Crystal record: PbZn4Se2Te3 (R3m)

PbZn4Se2Te3 was built from CdZn4S2Te3 (R3m; itself made from ZnTe by substitution) by replacing S by Se, then replacing Cd by Pb.

Structure relaxed by HSE06 in our DFT code. Also run on that structure: r2SCAN+SOC (our DFT code). Relaxed separately: r2SCAN (our DFT code).

Computing times, on virtual CPUs of a shared AMD EPYC server
Method | k-points | One run
HSE06 (our DFT code) | 4×4×4 | 71 s on 4 CPUs
r2SCAN (our DFT code) | 7×7×7 | 3.1 min on 1 CPU
TASK (VASP) | 7×7×7 | not given
r2SCAN+SOC (our DFT code) | 7×7×7 | 2.2 min on 4 CPUs
RS-DDH+SOC (our DFT code) | 4×4×4 | 4.3 min on 12 CPUs
One run is the wall time to compute the 10-atom cell from scratch, at fixed geometry with those k-points, plus any analysis of its bands, orbitals and charges, which differs between methods. One run of RS-DDH+SOC (our DFT code) leaves out the run for its permittivity. Semilocal runs correct the energies, forces and stresses of HSE06 (our DFT code) for a coarse k-mesh, and a single run's time leaves them out.

A machine-learned potential finds that this structure, once disturbed, distorts and gains at least 36 meV per atom. The HSE06 k-mesh is coarse, which can put its gap about 0.05 eV off.

The crystal is trigonal (R3m). Its primitive cell in POSCAR format:
PbZn4Se2Te3
1.0
0 2.1505 -3.7247
0 -4.3009 0
-18.5488 0 2.4831
Se Zn Pb Te
2 4 1 3
Direct
0.9016 0.9508 0.8524
0.4768 0.7384 0.2152
0.592 0.296 0.888
0.8116 0.9058 0.7174
0.0167 0.5084 0.5251
0.3868 0.6934 0.0802
0.1955 0.0977 0.2932
0.1131 0.5566 0.6697
0.3169 0.1584 0.4753
0.689 0.3445 0.0334

Property | HSE06 | r2SCAN | r2SCAN+SOC
Band gap (eV) | 1.12 | 0.64 | 0.42
Formation energy (eV/atom) | −0.592 | −0.563 | n/a
Volume per atom (Å³) | 29.71 | 29.29 | n/a
Harmonic-mean electron mass (m_e) | n/a | 0.768 | 0.793
Harmonic-mean hole mass (m_e) | n/a | 0.33 | 0.27
Highest TO phonon at Γ (cm⁻¹) | 216 | 217 | n/a

In HSE06 the gap is indirect. TASK in the program VASP disagrees on the band gap, giving 1.44 eV. PBEsol in our DFT code disagrees on the formation energy, giving −0.396 eV/atom.

At 0 K, HSE06 finds a vibration that is very soft or unstable.